Relaxed structures: Sb2SeTe2

In a sheet of Sb2SeTe2, one Te atom in 14 (3-fold site) was replaced by P or Bi. All runs used one cell of 35 atoms, in which the atoms and the in-plane lattice relaxed.

P substituting for Te (3-fold site) in a sheet of Sb2SeTe2, 1 in 14, relaxed in PBEsol (VASP):
35
Lattice="-2.0643 10.7263 0 -8.2571 -7.1509 0 0 0 20.2004" pbc="T T F"
Se -8.298 -2.408 6.471
Se -4.135 -2.376 6.458
Se -6.193 1.192 6.459
Se -2.023 1.169 6.471
Se -8.258 4.815 6.471
Se -4.132 4.758 6.458
Se -2.054 8.344 6.458
Sb -8.257 -4.767 7.924
Sb -2.059 -1.181 7.91
Sb -2.058 5.949 7.91
Sb -6.205 5.959 7.91
Sb -6.167 -1.165 7.956
Sb -8.247 2.348 7.956
Sb -4.165 2.392 7.956
Te -8.251 -0.02 9.937
Te -4.115 0.015 9.937
Te -6.213 3.58 9.937
Te -6.166 -3.56 9.958
Te -2.091 3.59 9.958
Te -4.129 7.151 9.981
Te -2.064 10.696 9.958
Sb -4.111 -2.355 11.963
Sb -6.193 1.192 11.953
Sb -4.162 4.768 11.963
Sb -2.048 8.313 11.963
Sb -8.26 -2.56 12.081
Sb -1.91 1.278 12.081
Sb -8.409 4.858 12.081
P -8.257 -4.767 13.482
Te -6.203 -1.207 13.729
Te -2.014 -1.188 13.739
Te -8.265 2.4 13.729
Te -4.111 2.383 13.729
Te -2.086 5.913 13.739
Te -6.222 6.001 13.739

Bi substituting for Te (3-fold site) in a sheet of Sb2SeTe2, 1 in 14, relaxed in PBEsol (VASP):
35
Lattice="-2.0776 10.7954 0 -8.3103 -7.1969 0 0 0 20.2004" pbc="T T F"
Se -8.372 -2.423 6.472
Se -4.127 -2.341 6.469
Se -6.233 1.199 6.508
Se -2.026 1.158 6.472
Se -4.22 4.793 6.469
Se -8.3 4.863 6.472
Se -2.041 8.343 6.469
Sb -8.31 -4.798 7.875
Sb -2.023 -1.178 7.894
Sb -2.086 5.94 7.894
Sb -6.278 6.034 7.894
Sb -6.17 -1.177 7.972
Sb -8.322 2.334 7.972
Sb -4.206 2.442 7.972
Te -8.329 -0.008 9.905
Te -4.139 -0.012 9.905
Te -6.23 3.618 9.905
Te -8.305 -7.169 9.975
Te -6.26 -3.608 9.975
Te -2.056 3.579 9.975
Te -4.155 7.197 9.971
Sb -4.164 -2.413 11.909
Sb -6.233 1.199 11.887
Sb -4.138 4.798 11.909
Sb -2.086 8.411 11.909
Sb -8.316 -2.465 12.088
Sb -2.018 1.228 12.088
Sb -8.365 4.836 12.088
Te -6.233 -1.177 13.682
Te -2.067 -1.223 13.702
Te -8.29 2.388 13.682
Te -4.175 2.387 13.682
Te -6.217 6.019 13.702
Te -2.104 6 13.702
Bi -8.31 -4.798 13.958
